Relaxed structures: Cs2SrPb2Se4

Biaxial strain was applied to Cs2SrPb2Se4 in the (001) plane. Positive strain is tensile. Indices refer to the conventional cell of the ordered crystal (C2/m). The atoms and the rest of the lattice relaxed, so that the only stress is the imposed one.

Cs2SrPb2Se4 (C2/m), relaxed in optPBE-vdW (VASP):
{"group": "C2/m", "cell": {"a": 19.146, "b": 4.395, "c": 9.111, "beta": 117.54}, "sites": [["Cs", "4i", 0.1194, 0, 0.5516], ["Pb", "4i", 0.1837, 0.5, 0.0305], ["Se", "4i", 0.0291, 0.5, 0.7833], ["Se", "4i", 0.1841, 0, 0.2372], ["Sr", "2a", 0, 0, 0]]}

Cs2SrPb2Se4 (C2/m), relaxed in r2SCAN+rVV10 (our DFT code):
{"group": "C2/m", "cell": {"a": 18.877, "b": 4.307, "c": 8.966, "beta": 117.92}, "sites": [["Cs", "4i", 0.1188, 0, 0.5529], ["Pb", "4i", 0.1853, 0.5, 0.0335], ["Se", "4i", 0.0307, 0.5, 0.7839], ["Se", "4i", 0.1846, 0, 0.2394], ["Sr", "2a", 0, 0, 0]]}

Cs2SrPb2Se4 (C2/m), relaxed in LDA (SIESTA):
{"group": "C2/m", "cell": {"a": 18.375, "b": 4.252, "c": 8.779, "beta": 117.77}, "sites": [["Cs", "4i", 0.1173, 0, 0.5537], ["Pb", "4i", 0.1879, 0.5, 0.0355], ["Se", "4i", 0.0291, 0.5, 0.7787], ["Se", "4i", 0.1868, 0, 0.248], ["Sr", "2a", 0, 0, 0]]}

Cs2SrPb2Se4 (C2/m), -0.5% biaxial strain in the (001) plane, relaxed in r2SCAN (our DFT code):
{"group": "C2/m", "cell": {"a": 18.994, "b": 4.336, "c": 9.101, "beta": 117.64}, "sites": [["Cs", "4i", 0.1192, 0, 0.5497], ["Pb", "4i", 0.1848, 0.5, 0.0333], ["Se", "4i", 0.0316, 0.5, 0.7873], ["Se", "4i", 0.1833, 0, 0.2349], ["Sr", "2a", 0, 0, 0]]}

Cs2SrPb2Se4 (C2/m), -0.5% biaxial strain in the (001) plane, relaxed in PBEsol (our DFT code):
{"group": "C2/m", "cell": {"a": 18.608, "b": 4.278, "c": 8.947, "beta": 117.51}, "sites": [["Cs", "4i", 0.1187, 0, 0.5505], ["Pb", "4i", 0.1861, 0.5, 0.0329], ["Se", "4i", 0.0306, 0.5, 0.7832], ["Se", "4i", 0.1847, 0, 0.239], ["Sr", "2a", 0, 0, 0]]}

Cs2SrPb2Se4 (C2/m), -0.5% biaxial strain in the (001) plane, relaxed in optPBE-vdW (VASP):
{"group": "C2/m", "cell": {"a": 19.053, "b": 4.374, "c": 9.134, "beta": 117.44}, "sites": [["Cs", "4i", 0.1193, 0, 0.5512], ["Pb", "4i", 0.1844, 0.5, 0.0316], ["Se", "4i", 0.0297, 0.5, 0.7838], ["Se", "4i", 0.1843, 0, 0.2382], ["Sr", "2a", 0, 0, 0]]}

Cs2SrPb2Se4 (C2/m), -0.5% biaxial strain in the (001) plane, relaxed in r2SCAN+rVV10 (our DFT code):
{"group": "C2/m", "cell": {"a": 18.782, "b": 4.286, "c": 8.995, "beta": 117.83}, "sites": [["Cs", "4i", 0.1186, 0, 0.5522], ["Pb", "4i", 0.1861, 0.5, 0.0349], ["Se", "4i", 0.0313, 0.5, 0.7847], ["Se", "4i", 0.1849, 0, 0.2404], ["Sr", "2a", 0, 0, 0]]}

Cs2SrPb2Se4 (C2/m), -0.5% biaxial strain in the (001) plane, relaxed in HSE06 (our DFT code):
{"group": "C2/m", "cell": {"a": 19.038, "b": 4.349, "c": 9.14, "beta": 117.51}, "sites": [["Cs", "4i", 0.1194, 0, 0.5461], ["Pb", "4i", 0.1845, 0.5, 0.0333], ["Se", "4i", 0.0325, 0.5, 0.7896], ["Se", "4i", 0.1824, 0, 0.2316], ["Sr", "2a", 0, 0, 0]]}

Cs2SrPb2Se4 (C2/m), -0.5% biaxial strain in the (001) plane, relaxed in LDA (SIESTA):
{"group": "C2/m", "cell": {"a": 18.281, "b": 4.232, "c": 8.809, "beta": 117.68}, "sites": [["Cs", "4i", 0.1172, 0, 0.553], ["Pb", "4i", 0.1886, 0.5, 0.0368], ["Se", "4i", 0.0296, 0.5, 0.7794], ["Se", "4i", 0.187, 0, 0.249], ["Sr", "2a", 0, 0, 0]]}

Cs2SrPb2Se4 (C2/m), -1% biaxial strain in the (001) plane, relaxed in r2SCAN (our DFT code):
{"group": "C2/m", "cell": {"a": 18.898, "b": 4.314, "c": 9.126, "beta": 117.55}, "sites": [["Cs", "4i", 0.119, 0, 0.5491], ["Pb", "4i", 0.1856, 0.5, 0.0346], ["Se", "4i", 0.0323, 0.5, 0.788], ["Se", "4i", 0.1836, 0, 0.236], ["Sr", "2a", 0, 0, 0]]}

Cs2SrPb2Se4 (C2/m), -1% biaxial strain in the (001) plane, relaxed in PBEsol (our DFT code):
{"group": "C2/m", "cell": {"a": 18.515, "b": 4.256, "c": 8.971, "beta": 117.42}, "sites": [["Cs", "4i", 0.1186, 0, 0.5501], ["Pb", "4i", 0.1868, 0.5, 0.0341], ["Se", "4i", 0.0311, 0.5, 0.7837], ["Se", "4i", 0.185, 0, 0.2402], ["Sr", "2a", 0, 0, 0]]}

Cs2SrPb2Se4 (C2/m), -1% biaxial strain in the (001) plane, relaxed in optPBE-vdW (VASP):
{"group": "C2/m", "cell": {"a": 18.957, "b": 4.352, "c": 9.159, "beta": 117.34}, "sites": [["Cs", "4i", 0.1192, 0, 0.5507], ["Pb", "4i", 0.1851, 0.5, 0.0328], ["Se", "4i", 0.0303, 0.5, 0.7844], ["Se", "4i", 0.1845, 0, 0.2392], ["Sr", "2a", 0, 0, 0]]}

Cs2SrPb2Se4 (C2/m), -1% biaxial strain in the (001) plane, relaxed in r2SCAN+rVV10 (our DFT code):
{"group": "C2/m", "cell": {"a": 18.688, "b": 4.265, "c": 9.023, "beta": 117.75}, "sites": [["Cs", "4i", 0.1184, 0, 0.5514], ["Pb", "4i", 0.187, 0.5, 0.0364], ["Se", "4i", 0.0321, 0.5, 0.7854], ["Se", "4i", 0.1851, 0, 0.2416], ["Sr", "2a", 0, 0, 0]]}

Cs2SrPb2Se4 (C2/m), -1% biaxial strain in the (001) plane, relaxed in HSE06 (our DFT code):
{"group": "C2/m", "cell": {"a": 18.943, "b": 4.327, "c": 9.161, "beta": 117.42}, "sites": [["Cs", "4i", 0.1193, 0, 0.5458], ["Pb", "4i", 0.1853, 0.5, 0.0345], ["Se", "4i", 0.0331, 0.5, 0.7901], ["Se", "4i", 0.1828, 0, 0.2327], ["Sr", "2a", 0, 0, 0]]}

Cs2SrPb2Se4 (C2/m), -1% biaxial strain in the (001) plane, relaxed in LDA (SIESTA):
{"group": "C2/m", "cell": {"a": 18.19, "b": 4.211, "c": 8.837, "beta": 117.6}, "sites": [["Cs", "4i", 0.1171, 0, 0.5524], ["Pb", "4i", 0.1892, 0.5, 0.0379], ["Se", "4i", 0.0301, 0.5, 0.78], ["Se", "4i", 0.1872, 0, 0.25], ["Sr", "2a", 0, 0, 0]]}

Cs2SrPb2Se4 (C2/m), -1.5% biaxial strain in the (001) plane, relaxed in r2SCAN (our DFT code):
{"group": "C2/m", "cell": {"a": 18.803, "b": 4.292, "c": 9.153, "beta": 117.48}, "sites": [["Cs", "4i", 0.1189, 0, 0.5485], ["Pb", "4i", 0.1865, 0.5, 0.0361], ["Se", "4i", 0.033, 0.5, 0.7887], ["Se", "4i", 0.1839, 0, 0.2373], ["Sr", "2a", 0, 0, 0]]}

Cs2SrPb2Se4 (C2/m), -1.5% biaxial strain in the (001) plane, relaxed in PBEsol (our DFT code):
{"group": "C2/m", "cell": {"a": 18.421, "b": 4.235, "c": 9.0, "beta": 117.36}, "sites": [["Cs", "4i", 0.1185, 0, 0.5495], ["Pb", "4i", 0.1875, 0.5, 0.0356], ["Se", "4i", 0.0317, 0.5, 0.7844], ["Se", "4i", 0.1853, 0, 0.2414], ["Sr", "2a", 0, 0, 0]]}

Cs2SrPb2Se4 (C2/m), -1.5% biaxial strain in the (001) plane, relaxed in optPBE-vdW (VASP):
{"group": "C2/m", "cell": {"a": 18.861, "b": 4.33, "c": 9.185, "beta": 117.26}, "sites": [["Cs", "4i", 0.1191, 0, 0.5501], ["Pb", "4i", 0.1859, 0.5, 0.0341], ["Se", "4i", 0.0309, 0.5, 0.785], ["Se", "4i", 0.1847, 0, 0.2403], ["Sr", "2a", 0, 0, 0]]}

Cs2SrPb2Se4 (C2/m), -1.5% biaxial strain in the (001) plane, relaxed in r2SCAN+rVV10 (our DFT code):
{"group": "C2/m", "cell": {"a": 18.594, "b": 4.243, "c": 9.053, "beta": 117.67}, "sites": [["Cs", "4i", 0.1182, 0, 0.5506], ["Pb", "4i", 0.1878, 0.5, 0.038], ["Se", "4i", 0.0329, 0.5, 0.7863], ["Se", "4i", 0.1853, 0, 0.2427], ["Sr", "2a", 0, 0, 0]]}

Cs2SrPb2Se4 (C2/m), -1.5% biaxial strain in the (001) plane, relaxed in HSE06 (our DFT code):
{"group": "C2/m", "cell": {"a": 18.847, "b": 4.305, "c": 9.184, "beta": 117.36}, "sites": [["Cs", "4i", 0.1192, 0, 0.5453], ["Pb", "4i", 0.1861, 0.5, 0.0358], ["Se", "4i", 0.0337, 0.5, 0.7906], ["Se", "4i", 0.1831, 0, 0.2339], ["Sr", "2a", 0, 0, 0]]}

Cs2SrPb2Se4 (C2/m), -1.5% biaxial strain in the (001) plane, relaxed in LDA (SIESTA):
{"group": "C2/m", "cell": {"a": 18.098, "b": 4.189, "c": 8.866, "beta": 117.5}, "sites": [["Cs", "4i", 0.1171, 0, 0.5522], ["Pb", "4i", 0.1898, 0.5, 0.039], ["Se", "4i", 0.0307, 0.5, 0.7805], ["Se", "4i", 0.1873, 0, 0.2507], ["Sr", "2a", 0, 0, 0]]}

Cs2SrPb2Se4 (C2/m), -1.5% biaxial strain in the (001) plane, other dimensions held, relaxed in r2SCAN (our DFT code):
{"group": "C2/m", "cell": {"a": 18.803, "b": 4.292, "c": 9.049, "beta": 117.4}, "sites": [["Cs", "4i", 0.1188, 0, 0.5508], ["Pb", "4i", 0.1859, 0.5, 0.0346], ["Se", "4i", 0.0322, 0.5, 0.7864], ["Se", "4i", 0.1839, 0, 0.238], ["Sr", "2a", 0, 0, 0]]}

Cs2SrPb2Se4 (C2/m), -1.5% biaxial strain in the (001) plane, other dimensions held, relaxed in PBEsol (our DFT code):
{"group": "C2/m", "cell": {"a": 18.421, "b": 4.235, "c": 8.894, "beta": 117.25}, "sites": [["Cs", "4i", 0.1185, 0, 0.5519], ["Pb", "4i", 0.1869, 0.5, 0.0342], ["Se", "4i", 0.031, 0.5, 0.7821], ["Se", "4i", 0.1852, 0, 0.2423], ["Sr", "2a", 0, 0, 0]]}

Cs2SrPb2Se4 (C2/m), -1.5% biaxial strain in the (001) plane, other dimensions held, relaxed in optPBE-vdW (VASP):
{"group": "C2/m", "cell": {"a": 18.861, "b": 4.33, "c": 9.08, "beta": 117.17}, "sites": [["Cs", "4i", 0.1191, 0, 0.5524], ["Pb", "4i", 0.1853, 0.5, 0.0328], ["Se", "4i", 0.0301, 0.5, 0.7828], ["Se", "4i", 0.1847, 0, 0.2411], ["Sr", "2a", 0, 0, 0]]}

Cs2SrPb2Se4 (C2/m), -1.5% biaxial strain in the (001) plane, other dimensions held, relaxed in r2SCAN+rVV10 (our DFT code):
{"group": "C2/m", "cell": {"a": 18.594, "b": 4.243, "c": 8.937, "beta": 117.58}, "sites": [["Cs", "4i", 0.1183, 0, 0.5531], ["Pb", "4i", 0.187, 0.5, 0.036], ["Se", "4i", 0.0317, 0.5, 0.7836], ["Se", "4i", 0.1853, 0, 0.2435], ["Sr", "2a", 0, 0, 0]]}

Cs2SrPb2Se4 (C2/m), -1.5% biaxial strain in the (001) plane, other dimensions held, relaxed in HSE06 (our DFT code):
{"group": "C2/m", "cell": {"a": 18.847, "b": 4.305, "c": 9.093, "beta": 117.27}, "sites": [["Cs", "4i", 0.119, 0, 0.5476], ["Pb", "4i", 0.1857, 0.5, 0.0349], ["Se", "4i", 0.0333, 0.5, 0.7887], ["Se", "4i", 0.183, 0, 0.2347], ["Sr", "2a", 0, 0, 0]]}

Cs2SrPb2Se4 (C2/m), -1.5% biaxial strain in the (001) plane, other dimensions held, relaxed in LDA (SIESTA):
{"group": "C2/m", "cell": {"a": 18.098, "b": 4.189, "c": 8.752, "beta": 117.41}, "sites": [["Cs", "4i", 0.1171, 0, 0.5545], ["Pb", "4i", 0.189, 0.5, 0.0375], ["Se", "4i", 0.0296, 0.5, 0.7781], ["Se", "4i", 0.1874, 0, 0.2521], ["Sr", "2a", 0, 0, 0]]}
